Relaxed structures: Cu2InGaO4

A uniaxial stress strained Cu2InGaO4 along [0001]. Positive strain is tensile. The atoms and the rest of the lattice relaxed, so that the only stress is the imposed one.

Cu2InGaO4 (P-3m1), -2% uniaxial strain along [0001], relaxed in PBEsol (VASP):
{"group": "P-3m1", "cell": {"a": 3.165, "c": 11.312}, "sites": [["Cu", "2d", "1/3", "2/3", 0.7585], ["Ga", "1a", 0, 0, 0], ["In", "1b", 0, 0, 0.5], ["O", "2d", "1/3", "2/3", 0.5983], ["O", "2d", "1/3", "2/3", 0.9187]]}

Cu2InGaO4 (P-3m1), -1% uniaxial strain along [0001], relaxed in PBEsol (VASP):
{"group": "P-3m1", "cell": {"a": 3.151, "c": 11.427}, "sites": [["Cu", "2d", "1/3", "2/3", 0.7584], ["Ga", "1a", 0, 0, 0], ["In", "1b", 0, 0, 0.5], ["O", "2d", "1/3", "2/3", 0.599], ["O", "2d", "1/3", "2/3", 0.9181]]}

Cu2InGaO4 (P-3m1), +1% uniaxial strain along [0001], relaxed in PBEsol (VASP):
{"group": "P-3m1", "cell": {"a": 3.125, "c": 11.658}, "sites": [["Cu", "2d", "1/3", "2/3", 0.7584], ["Ga", "1a", 0, 0, 0], ["In", "1b", 0, 0, 0.5], ["O", "2d", "1/3", "2/3", 0.6003], ["O", "2d", "1/3", "2/3", 0.9169]]}

Cu2InGaO4 (P-3m1), +2% uniaxial strain along [0001], relaxed in PBEsol (VASP):
{"group": "P-3m1", "cell": {"a": 3.114, "c": 11.774}, "sites": [["Cu", "2d", "1/3", "2/3", 0.7584], ["Ga", "1a", 0, 0, 0], ["In", "1b", 0, 0, 0.5], ["O", "2d", "1/3", "2/3", 0.6008], ["O", "2d", "1/3", "2/3", 0.9165]]}

Cu2InGaO4 (P-3m1), +2% uniaxial strain along [0001], other dimensions held, relaxed in PBEsol (VASP):
{"group": "P-3m1", "cell": {"a": 3.138, "c": 11.774}, "sites": [["Cu", "2d", "1/3", "2/3", 0.7583], ["Ga", "1a", 0, 0, 0], ["In", "1b", 0, 0, 0.5], ["O", "2d", "1/3", "2/3", 0.6002], ["O", "2d", "1/3", "2/3", 0.9167]]}
